Monoclinic Cd3Au3Ag2 from first principles

This crystal was built from Au3Ag (Cmmm) by replacing 50% of the Au by Cd in an ordered pattern.

Structure relaxed by r2SCAN in our DFT code. Relaxed separately: PBEsol (our DFT code) and the machine-learned potential MACE-MPA-0.

Computing times, on virtual CPUs of a shared AMD EPYC server
Method | k-points | One run
r2SCAN (our DFT code) | 10×10×10 | 2.5 min on 2 CPUs
PBEsol (our DFT code) | 10×10×10 | 1.8 min on 2 CPUs
MS-PBEl (VASP) | 10×10×10 | not given
r2SCAN+SOC (our DFT code) | 10×10×10 | 90 s on 8 CPUs
HSE06 (our DFT code) | 8×8×8 | 69 s on 16 CPUs
HSE12s (our DFT code) | 8×8×8 | 56 s on 16 CPUs
MACE-MPA-0 | n/a | under 1 s on 1 CPU
One run is the wall time to compute the 8-atom cell from scratch, at fixed geometry with those k-points, plus any analysis of its bands, orbitals and charges, which differs between methods.

The density of states is a broadened average over interpolated bands, and can be 20% or more from the value at the Fermi level itself.

The crystal is monoclinic (C2/m). Its primitive cell in extended XYZ format, in Å:
8
Lattice="-0.3356 0 5.7983 5.825 0 -0.3356 2.7447 4.3681 2.7314" pbc="T T T"
Ag 0 0 0
Ag -0.168 0 2.899
Cd 2.913 0 -0.168
Cd 1.372 2.184 1.366
Cd 4.117 2.184 4.097
Au 2.745 0 2.731
Au 1.205 2.184 4.265
Au 4.285 2.184 1.198

Formation energy (eV/atom): r2SCAN gives −0.154, PBEsol gives −0.141, MACE-MPA-0 gives −0.133
Volume per atom (Å³): r2SCAN gives 18.38, PBEsol gives 17.78, MACE-MPA-0 gives 19.02
Bulk modulus (GPa): PBEsol gives 118, MACE-MPA-0 gives 85
Density of states within 0.4 eV of E_F (states/eV per atom): r2SCAN gives 0.27, PBEsol gives 0.28
Shear modulus (GPa): PBEsol gives 22, MACE-MPA-0 gives 19
Debye temperature from elasticity (K): PBEsol gives 164, MACE-MPA-0 gives 155

It has no band gap in r2SCAN. It has none in HSE06 or HSE12s either.

At 0 K, r2SCAN finds no imaginary vibration at the zone centre.